Relaxed structures: Ga2Se3

In Ga2Se3, one Ga atom in 12 (site 2 of 2) was replaced by P, Ni or Cu. All runs used one cell of 30 atoms, in which the atoms and the lattice relaxed.

Ga2Se3 (Cc), relaxed in r2SCANh:
{"group": "Cc", "cell": {"a": 6.711, "b": 11.791, "c": 6.681, "beta": 108.63}, "sites": [["Ga", "4a", 0.0005, 0.0849, 0.9988], ["Ga", "4a", 0.4686, 0.2483, 0.9953], ["Se", "4a", 0.3389, 0.4215, 0.114], ["Se", "4a", 0.3555, 0.2438, 0.6092], ["Se", "4a", 0.3664, 0.0848, 0.1352]]}

P substituting for Ga (site 2 of 2) in Ga2Se3 (Cc), 1 in 12, relaxed in r2SCAN:
30
Lattice="-1.5043 -5.97 -6.4858 -1.3474 5.8061 -6.3632 8.7978 0.0516 -6.2046" pbc="T T T"
Ga 4.901 -1.101 -15.912
Se 3.497 0.831 -15.212
Ga 3.541 -3.031 -12.887
Ga 4.013 1.008 -12.758
Ga 7.279 -4.888 -12.695
Ga 7.324 2.927 -12.565
Se 5.878 -2.913 -12.1
Se 2.615 -0.923 -12.021
Se 2.72 2.954 -12.027
Se -0.756 0.93 -11.846
Se 6.157 0.988 -11.82
Se 6.128 4.95 -11.84
P 6.178 -3.187 -9.774
Ga -0.662 -2.979 -9.605
Ga 2.981 -1.108 -9.595
Ga 2.834 2.92 -9.554
Se 5.253 -1.359 -8.86
Se 1.7 -3.057 -8.823
Se 1.753 0.85 -8.769
Se 5.203 2.807 -8.83
Se -1.765 -1.092 -8.721
Se -1.23 2.788 -8.685
Se 2.032 4.936 -8.701
Ga 1.676 -2.98 -6.352
Ga 1.99 0.951 -6.299
Se 0.865 3.003 -5.551
Se 0.662 -0.933 -5.496
Se 4.187 0.968 -5.495
Ga 1.146 -1.018 -3.032
Se -0.254 0.92 -2.416

P substituting for Ga (site 2 of 2) in Ga2Se3 (Cc), 1 in 12, relaxed in PBEsol:
30
Lattice="-1.4584 -5.8935 -6.4154 -1.2925 5.7243 -6.2905 8.6941 0.0575 -6.1816" pbc="T T T"
Ga 4.867 -1.103 -15.771
Se 3.433 0.797 -15.082
Ga 3.561 -2.987 -12.774
Ga 3.997 0.987 -12.651
Ga 7.206 -4.792 -12.608
Ga 7.262 2.908 -12.469
Se 5.891 -2.776 -12.026
Se 2.572 -0.909 -11.912
Se 2.769 2.98 -11.933
Se 6.023 4.904 -11.771
Se -0.681 0.89 -11.671
Se 6.141 0.952 -11.692
P 6.178 -3.205 -9.689
Ga -0.603 -2.925 -9.513
Ga 3.024 -1.114 -9.499
Ga 2.84 2.862 -9.472
Se 1.748 -3.084 -8.753
Se 5.2 2.683 -8.781
Se 5.298 -1.35 -8.749
Se 1.716 0.815 -8.708
Se -1.699 -1.047 -8.585
Se -1.171 2.699 -8.624
Se 2.064 4.884 -8.581
Ga 1.682 -2.941 -6.295
Ga 1.986 0.958 -6.248
Se 0.615 -0.904 -5.471
Se 0.908 3.045 -5.528
Se 4.175 0.938 -5.409
Ga 1.13 -0.993 -3.029
Se -0.293 0.916 -2.424

P substituting for Ga (site 2 of 2) in Ga2Se3 (Cc), 1 in 12, relaxed in r2SCANh:
30
Lattice="-1.508 -5.9648 -6.4707 -1.3375 5.7912 -6.3424 8.8029 0.0584 -6.1928" pbc="T T T"
Ga 4.908 -1.101 -15.874
Se 3.497 0.826 -15.182
Ga 3.541 -3.03 -12.852
Ga 7.291 -4.883 -12.665
Ga 4.021 1.007 -12.731
Ga 7.336 2.92 -12.543
Se 5.874 -2.927 -12.057
Se 2.63 -0.924 -11.992
Se 2.724 2.938 -11.993
Se -0.744 0.922 -11.815
Se 6.162 0.991 -11.8
Se 6.151 4.941 -11.811
P 6.16 -3.195 -9.754
Ga -0.664 -2.973 -9.58
Ga 2.983 -1.109 -9.571
Ga 2.846 2.915 -9.528
Se 1.693 -3.042 -8.799
Se 5.249 -1.365 -8.844
Se 5.211 2.812 -8.803
Se -1.77 -1.096 -8.696
Se 1.773 0.849 -8.745
Se -1.214 2.787 -8.665
Se 2.046 4.925 -8.674
Ga 1.675 -2.975 -6.335
Ga 1.997 0.95 -6.281
Se 0.675 -0.929 -5.479
Se 4.19 0.969 -5.484
Se 0.865 2.99 -5.533
Ga 1.154 -1.014 -3.02
Se -0.24 0.923 -2.406

P substituting for Ga (site 2 of 2) in Ga2Se3 (Cc), 1 in 12, relaxed in HSE06:
30
Lattice="-1.5316 -6.0143 -6.493 -1.335 5.8189 -6.351 8.8785 0.0702 -6.2101" pbc="T T T"
Ga 4.946 -1.124 -15.92
Se 3.522 0.818 -15.235
Ga 3.567 -3.054 -12.886
Ga 4.057 1.013 -12.771
Ga 7.406 2.939 -12.593
Se 5.913 -2.971 -12.065
Se 2.664 -0.93 -12.033
Se 2.747 2.943 -12.026
Se -0.741 0.932 -11.829
Se 6.209 1.012 -11.842
Se 6.236 4.977 -11.843
P 6.179 -3.239 -9.773
Ga -0.683 -3.006 -9.607
Ga 2.995 -1.123 -9.601
Ga 2.886 2.925 -9.552
Se 5.264 -1.407 -8.874
Se 1.686 -3.055 -8.825
Se 1.806 0.856 -8.764
Se 5.265 2.834 -8.824
Se -1.811 -1.142 -8.698
Se -1.203 2.806 -8.703
Se 2.095 4.948 -8.698
Ga -1.516 -4.987 -6.485
Ga 1.679 -2.987 -6.352
Ga 2.028 0.962 -6.292
Se 0.705 -0.923 -5.486
Se 4.225 0.999 -5.479
Se 0.866 2.998 -5.547
Ga 1.188 -1.021 -3.019
Se -0.216 0.924 -2.402

Ni substituting for Ga (site 2 of 2) in Ga2Se3 (Cc), 1 in 12, spin-polarized, relaxed in r2SCAN:
30
Lattice="-1.2393 -5.8546 -6.304 -1.2475 5.8859 -6.3313 8.8245 0.0085 -6.3575" pbc="T T T"
Ga 5.28 -0.937 -15.821
Se 3.975 0.997 -15.094
Ga 7.582 -4.815 -12.651
Ga 4.075 -2.936 -12.676
Ga 4.229 1.014 -12.676
Ga 7.378 2.932 -12.727
Se 3.033 3.05 -11.982
Se 6.257 4.979 -11.956
Se 6.404 -2.79 -11.944
Se 2.897 -0.914 -11.927
Se -0.309 1.01 -11.781
Se 6.4 1.001 -11.807
Ni 6.304 -2.947 -9.567
Ga -0.393 -2.886 -9.495
Ga 3.16 -0.978 -9.491
Ga 2.977 2.994 -9.526
Se 1.975 -3.013 -8.799
Se 1.826 0.956 -8.779
Se -1.488 2.905 -8.807
Se 5.334 2.868 -8.829
Se 5.385 -1.052 -8.704
Se -1.366 -0.949 -8.602
Se 1.981 4.921 -8.64
Ga 1.919 -2.949 -6.344
Ga 2.119 1.013 -6.338
Se 0.784 -0.91 -5.603
Se 0.918 3.039 -5.641
Se 4.319 0.952 -5.544
Ga 1.043 -1.014 -3.155
Se -0.279 0.932 -2.433

Ni substituting for Ga (site 2 of 2) in Ga2Se3 (Cc), 1 in 12, spin-polarized, relaxed in PBEsol:
30
Lattice="-1.2101 -5.7492 -6.2174 -1.2192 5.7895 -6.2531 8.7343 0.0123 -6.297" pbc="T T T"
Ga 5.241 -0.92 -15.633
Se 3.909 1.007 -14.959
Ga 7.329 2.878 -12.601
Ga 7.511 -4.707 -12.496
Ga 4.078 -2.885 -12.515
Ga 4.197 1.009 -12.546
Se 3.06 3.081 -11.86
Se 6.387 -2.668 -11.769
Se 2.832 -0.894 -11.805
Se 6.154 4.898 -11.847
Se 6.366 0.945 -11.648
Se -0.26 0.964 -11.591
Ni 6.253 -2.875 -9.434
Ga -0.356 -2.821 -9.37
Ga 3.158 -0.952 -9.375
Ga 2.976 2.949 -9.413
Se 5.33 2.735 -8.752
Se 2.008 -3.026 -8.717
Se 1.751 0.949 -8.696
Se -1.446 2.794 -8.738
Se 5.368 -0.993 -8.546
Se 2.007 4.893 -8.501
Se -1.322 -0.889 -8.433
Ga 1.924 -2.897 -6.271
Ga 2.103 1.01 -6.267
Se 0.727 -0.887 -5.556
Se 0.951 3.07 -5.595
Se 4.302 0.885 -5.458
Ga 1.039 -1.002 -3.117
Se -0.329 0.917 -2.421

Ni substituting for Ga (site 2 of 2) in Ga2Se3 (Cc), 1 in 12, spin-polarized, relaxed in r2SCANh:
30
Lattice="-1.2431 -5.8543 -6.3079 -1.2542 5.8737 -6.3237 8.8048 0.0002 -6.3444" pbc="T T T"
Ga 5.256 -0.946 -15.798
Se 3.941 0.96 -15.05
Ga 4.047 -2.948 -12.675
Ga 4.213 0.994 -12.653
Ga 7.352 2.92 -12.697
Ga 7.556 -4.824 -12.645
Se 6.381 -2.787 -11.988
Se 3.012 3.026 -11.976
Se 2.885 -0.927 -11.907
Se 6.237 4.962 -11.925
Se -0.33 0.999 -11.775
Se 6.378 0.98 -11.787
Ni 6.285 -2.985 -9.6
Ga -0.403 -2.89 -9.494
Ga 3.128 -0.986 -9.484
Ga 2.964 2.996 -9.518
Se 1.961 -3.01 -8.784
Se 1.829 0.952 -8.766
Se -1.488 2.894 -8.772
Se 5.31 2.866 -8.815
Se 5.378 -1.059 -8.738
Se -1.364 -0.944 -8.626
Se 1.966 4.911 -8.637
Ga 1.904 -2.954 -6.335
Ga 2.107 1.005 -6.325
Se 0.785 -0.919 -5.588
Se 0.906 3.021 -5.627
Se 4.3 0.952 -5.53
Ga 1.035 -1.028 -3.141
Se -0.268 0.929 -2.428

Ni substituting for Ga (site 2 of 2) in Ga2Se3 (Cc), 1 in 12, spin-polarized, relaxed in HSE06:
30
Lattice="-1.2635 -5.8986 -6.3504 -1.2734 5.9085 -6.3576 8.8355 -0.0035 -6.3613" pbc="T T T"
Ga 5.251 -0.964 -15.87
Se 3.928 0.94 -15.107
Ga 7.56 -4.855 -12.704
Ga 4.037 -2.977 -12.746
Ga 4.209 0.986 -12.712
Ga 7.36 2.939 -12.732
Se 6.378 -2.809 -12.073
Se 2.876 -0.943 -11.965
Se 2.997 3.028 -12.041
Se 6.246 4.994 -11.966
Se -0.37 1.012 -11.836
Se 6.377 0.982 -11.828
Ni 6.316 -3.04 -9.659
Ga 2.965 3.01 -9.567
Ga -0.428 -2.919 -9.55
Ga 3.102 -0.997 -9.537
Se 5.318 2.882 -8.854
Se 1.951 -3.03 -8.826
Se 5.379 -1.062 -8.809
Se 1.824 0.956 -8.807
Se -1.503 2.913 -8.798
Se -1.384 -0.955 -8.702
Se 1.963 4.929 -8.682
Ga 1.893 -2.973 -6.365
Ga 2.105 1.008 -6.353
Se 0.897 3.028 -5.651
Se 0.782 -0.927 -5.608
Se 4.306 0.962 -5.554
Ga 1.043 -1.043 -3.149
Se -0.261 0.928 -2.438

Cu substituting for Ga (site 2 of 2) in Ga2Se3 (Cc), 1 in 12, spin-polarized, relaxed in r2SCAN:
30
Lattice="-1.2977 -5.8787 -6.2893 -1.3195 5.8694 -6.2765 8.7823 -0.0233 -6.2231" pbc="T T T"
Ga 5.125 -1 -15.635
Se 3.836 0.934 -15.004
Ga 3.953 -3.016 -12.566
Ga 4.115 0.941 -12.608
Ga 7.445 -4.865 -12.478
Ga 7.302 2.856 -12.533
Se 2.926 2.981 -11.887
Se 6.245 -2.861 -11.788
Se 2.778 -0.978 -11.833
Se 6.164 4.894 -11.769
Se -0.465 0.944 -11.691
Se 6.276 0.891 -11.672
Ga -0.445 -2.923 -9.405
Cu 6.166 -2.862 -9.372
Ga 3.09 -0.942 -9.406
Ga 2.899 2.971 -9.421
Se 1.932 -3.012 -8.729
Se 1.695 0.957 -8.701
Se 5.257 2.808 -8.729
Se -1.538 2.863 -8.703
Se 5.309 -0.862 -8.647
Se 1.95 4.945 -8.582
Se -1.48 -1.005 -8.495
Ga 1.875 -2.995 -6.272
Ga 2.033 0.966 -6.271
Se 0.882 3.013 -5.56
Se 0.735 -0.967 -5.517
Se 4.256 0.856 -5.517
Ga 1.048 -1.064 -3.061
Se -0.269 0.918 -2.405

Cu substituting for Ga (site 2 of 2) in Ga2Se3 (Cc), 1 in 12, spin-polarized, relaxed in PBEsol:
30
Lattice="-1.2642 -5.7805 -6.2126 -1.29 5.7567 -6.1853 8.713 -0.0338 -6.1696" pbc="T T T"
Ga 5.108 -0.996 -15.445
Se 3.783 0.926 -14.856
Ga 4.093 0.915 -12.464
Ga 3.968 -2.978 -12.411
Ga 7.262 2.773 -12.39
Ga 7.406 -4.792 -12.35
Se 2.961 2.99 -11.765
Se 6.264 -2.76 -11.664
Se 2.721 -0.979 -11.71
Se 6.073 4.787 -11.653
Se 6.246 0.804 -11.495
Se -0.41 0.86 -11.499
Ga -0.406 -2.868 -9.285
Cu 6.184 -2.813 -9.271
Ga 3.099 -0.943 -9.288
Ga 2.911 2.909 -9.305
Se 1.967 -3.042 -8.649
Se 1.648 0.926 -8.616
Se -1.476 2.71 -8.617
Se 5.265 2.674 -8.647
Se 5.314 -0.825 -8.528
Se 1.977 4.891 -8.44
Se -1.43 -0.951 -8.331
Ga 1.885 -2.959 -6.201
Ga 2.031 0.953 -6.195
Se 0.688 -0.958 -5.47
Se 0.908 3.028 -5.513
Se 4.246 0.793 -5.411
Ga 1.047 -1.066 -3.025
Se -0.315 0.89 -2.399
